Trigonal Ni3Pb4 from first principles

This crystal was built from Ir3Sn4 (R-3m) by replacing Sn by Ge, then replacing Ir by Ni, then replacing Ge by Pb.

Structure relaxed by r2SCAN in the program VASP. Relaxed separately: PBEsol (VASP) and the machine-learned potential MACE-MPA-0.

Computing times, on virtual CPUs of a shared AMD EPYC server
Method | k-points | One run
r2SCAN (VASP) | 11×11×11 | not given
r2SCAN (GPAW) | 11×11×11 | 1.9 h on 8 CPUs
PBEsol (VASP) | 11×11×11 | not given
SCAN (VASP) | 11×11×11 | not given
mBEEF (VASP) | 11×11×11 | not given
MACE-MPA-0 | n/a | under 1 s on 1 CPU
One run is the wall time to compute the 7-atom cell from scratch, at fixed geometry with those k-points, plus any analysis of its bands, orbitals and charges, which differs between methods.

The properties listed below are for a state with no moment on Ni. The density of states is a broadened average over interpolated bands, and can be 20% or more from the value at the Fermi level itself.

The crystal is trigonal, R-3m (No. 166, hexagonal axes), with a = 4.240 Å, c = 27.741 Å. Its sites are Pb 6c (0, 0, 0.2033), 6c (0, 0, 0.3774); Ni 3a (0, 0, 0), 6c (0, 0, 0.0908).

Property | Method and value
Formation energy (eV/atom) | r2SCAN gives 0.091, PBEsol gives 0.086, MACE-MPA-0 gives 0.114
Volume per atom (Å³) | r2SCAN gives 20.56, PBEsol gives 20.11, MACE-MPA-0 gives 21.46
Bulk modulus (GPa) | MACE-MPA-0 gives 69
Density of states at E_F (states/eV per atom) | r2SCAN gives 0.50, PBEsol gives 0.52

It has no band gap in r2SCAN, and the states at the Fermi level are mainly Ni d.

At 0 K, MACE-MPA-0 finds no imaginary vibration in a supercell of 28 atoms. In r2SCAN it is unstable against its elements.